Relaxed structures: GaTe

In GaTe, one Ga atom in 16 was replaced by Zn or Ge. All runs used one cell of 32 atoms, in which the atoms and the lattice relaxed.

Zn substituting for Ga in GaTe (P63/mmc), 1 in 16, relaxed in PBE+D3(BJ) (VASP):
{"group": "P3m1", "cell": {"a": 8.183, "c": 16.391}, "sites": [["Ga", "1a", 0, 0, 0.3172], ["Ga", "1c", "2/3", "1/3", 0.6759], ["Ga", "1c", "2/3", "1/3", 0.825], ["Ga", "3d", 0.0037, 0.5019, 0.3246], ["Ga", "3d", 0.0058, 0.5029, 0.1747], ["Ga", "3d", 0.1669, 0.3339, 0.8254], ["Ga", "3d", 0.167, 0.3339, 0.6763], ["Te", "1a", 0, 0, 0.5991], ["Te", "1a", 0, 0, 0.9026], ["Te", "1c", "2/3", "1/3", 0.1026], ["Te", "1c", "2/3", "1/3", 0.399], ["Te", "3d", 0.0002, 0.5001, 0.5982], ["Te", "3d", 0.1653, 0.3306, 0.4012], ["Te", "3d", 0.1669, 0.3338, 0.0994], ["Te", "3d", 0.5002, 0.0004, 0.9031], ["Zn", "1a", 0, 0, 0.1698]]}

Ge substituting for Ga in GaTe (P63/mmc), 1 in 16, relaxed in PBE+D3(BJ) (VASP):
{"group": "P3m1", "cell": {"a": 8.161, "c": 16.636}, "sites": [["Ga", "1a", 0, 0, 0.3253], ["Ga", "1c", "2/3", "1/3", 0.6763], ["Ga", "1c", "2/3", "1/3", 0.8232], ["Ga", "3d", 0.0003, 0.5001, 0.3245], ["Ga", "3d", 0.1669, 0.3338, 0.8238], ["Ga", "3d", 0.1669, 0.3338, 0.6768], ["Ga", "3d", 0.501, 0.002, 0.1775], ["Ge", "1a", 0, 0, 0.1712], ["Te", "1a", 0, 0, 0.6], ["Te", "1a", 0, 0, 0.9008], ["Te", "1c", "2/3", "1/3", 0.0988], ["Te", "1c", "2/3", "1/3", 0.4011], ["Te", "3d", 0.0001, 0.5001, 0.5993], ["Te", "3d", 0.1678, 0.3356, 0.4019], ["Te", "3d", 0.1722, 0.3444, 0.0964], ["Te", "3d", 0.5003, 0.0006, 0.9009]]}
